Relaxed structures: NbAs

Biaxial strain was applied to NbAs in the (110) plane. Positive strain is tensile. The atoms and the rest of the lattice relaxed, so that the only stress is the imposed one.

NbAs (I41md), -2% biaxial strain in the (110) plane, relaxed in PBEsol (VASP):
{"group": "Fdd2", "cell": {"a": 4.767, "b": 4.905, "c": 11.364}, "sites": [["As", "8a", 0, 0, 0.1684], ["Nb", "8a", 0, 0, 0.749]]}

NbAs (I41md), -1% biaxial strain in the (110) plane, relaxed in PBEsol (VASP):
{"group": "Fdd2", "cell": {"a": 4.816, "b": 4.884, "c": 11.48}, "sites": [["As", "8a", 0, 0, 0.1682], ["Nb", "8a", 0, 0, 0.7492]]}

NbAs (I41md), +1% biaxial strain in the (110) plane, relaxed in PBEsol (VASP):
{"group": "Fdd2", "cell": {"a": 4.845, "b": 4.913, "c": 11.712}, "sites": [["As", "8a", 0, 0, 0.0823], ["Nb", "8a", 0, 0, 0.5003]]}

NbAs (I41md), +2% biaxial strain in the (110) plane, relaxed in PBEsol (VASP):
{"group": "Fdd2", "cell": {"a": 4.826, "b": 4.962, "c": 11.828}, "sites": [["As", "8a", 0, 0, 0.0826], ["Nb", "8a", 0, 0, 0.5001]]}

NbAs (I41md), +2% biaxial strain in the (110) plane, other dimensions held, relaxed in PBEsol (VASP):
{"group": "Fdd2", "cell": {"a": 4.865, "b": 4.962, "c": 11.828}, "sites": [["As", "8a", 0, 0, 0.0824], ["Nb", "8a", 0, 0, 0.5002]]}
